Relaxed structures from a DFT study of In2O3 (Ia-3) with Ti on 6.25% of the In sites (1.9×10²¹ cm⁻³); periodic array of neutral dopants, site beside 6 O, at the undoped r2SCAN lattice

They can include metastable forms, forms that only their symmetry keeps from distorting, and reference structures, such as a clean host or a free molecule. Many lattices were held, and may come from another functional.

A doped cell (In15TiO24), relaxed in r2SCAN on the undoped crystal's lattice:
{"group": "C2", "cell": {"a": 14.364, "b": 10.157, "c": 10.157, "beta": 135.0}, "sites": [["In", "2a", 0, 0.4677, 0], ["In", "2b", 0, 0.0335, 0.5], ["In", "2b", 0, 0.5324, 0.5], ["In", "4c", 0.0289, 0.7498, 0.2783], ["In", "4c", 0.0319, 0.2493, 0.7821], ["In", "4c", 0.2472, 0.002, 0.5283], ["In", "4c", 0.2476, 0.7508, 0.2459], ["In", "4c", 0.2489, 0.2485, 0.2523], ["In", "4c", 0.2495, 0.997, 0.0331], ["O", "4c", 0.099, 0.1088, 0.0128], ["O", "4c", 0.1084, 0.8819, 0.5076], ["O", "4c", 0.1097, 0.6212, 0.206], ["O", "4c", 0.1112, 0.3813, 0.7065], ["O", "4c", 0.1138, 0.8503, 0.9786], ["O", "4c", 0.1196, 0.1568, 0.4819], ["O", "4c", 0.1201, 0.3478, 0.2632], ["O", "4c", 0.1236, 0.6543, 0.7639], ["O", "4c", 0.1382, 0.9061, 0.2573], ["O", "4c", 0.1521, 0.6093, 0.5195], ["O", "4c", 0.1539, 0.3851, 0.0231], ["O", "4c", 0.1541, 0.1096, 0.7901], ["Ti", "2a", 0, 0.971, 0]]}

A doped cell (In15TiO24), relaxed in r2SCAN on the undoped crystal's lattice:
{"group": "R-3", "cell": {"a": 14.364, "c": 8.796}, "sites": [["In", "9e", 0, 0.5, 0], ["In", "18f", 0.0136, 0.7752, 0.0202], ["In", "18f", 0.0709, 0.1762, 0.6457], ["O", "18f", 0.0019, 0.271, 0.7394], ["O", "18f", 0.0116, 0.4826, 0.7514], ["O", "18f", 0.0633, 0.1657, 0.3933], ["O", "18f", 0.0667, 0.9277, 0.8842], ["Ti", "3a", 0, 0, 0]]}
